PtPdFe2 (C2/m)

This crystal was modelled from PtPdNi2 (C2/m; itself made from NiPt by substitution) by replacing Ni by Fe.

We optimised the atoms and lattice with plane-wave PBEsol in Quantum ESPRESSO, keeping the symmetry. We then ran LAK (VASP) on the result. For comparison we relaxed it with the machine-learned potential MACE-MPA-0.

Computing times, on virtual CPUs of a shared server
Method | k-points | One run
PBEsol (Quantum ESPRESSO) | 14×14×8 | 3.9 min on 16 CPUs
LAK (VASP) | 14×14×8 | not given
MACE-MPA-0 | n/a | under 1 s on 1 CPU
One run is the wall time to compute the 4-atom cell from scratch, at fixed geometry with those k-points, plus any analysis of its bands, orbitals and charges, which differs between methods.

The density of states is a broadened average over interpolated bands, and can be 20% or more from the value at the Fermi level itself. The Fermi velocity is from interpolated bands, which at times puts it 10 to 20% too low. The spins were started parallel, and another order may lie lower.

data_PtPdFe2
_symmetry_space_group_name_H-M 'C2/m'
_symmetry_Int_Tables_number 12
_cell_length_a 8.731
_cell_length_b 2.681
_cell_length_c 4.65
_cell_angle_alpha 90
_cell_angle_beta 100.16
_cell_angle_gamma 90
loop_
_atom_site_label
_atom_site_fract_x
_atom_site_fract_y
_atom_site_fract_z
Fe1 0.2506 0 0.2509
Pd1 0 0.5 0
Pt1 0 0 0.5

Property | PBEsol | MACE-MPA-0 | LAK
Formation energy (eV/atom) | −0.046 | −0.066 | n/a
Spin moment per atom (μB) | 1.58 | n/a | 1.66
Volume per atom (Å³) | 13.39 | 14.16 | n/a
Bulk modulus (GPa) | n/a | 184 | n/a
Density of states at E_F (states/eV per atom) | 0.81 | n/a | 0.70
Mean Fermi velocity (10⁵ m/s) | 3.6 | n/a | 4.2

It has no band gap in PBEsol.

At 0 K, MACE-MPA-0 finds no imaginary vibration in a supercell of 32 atoms.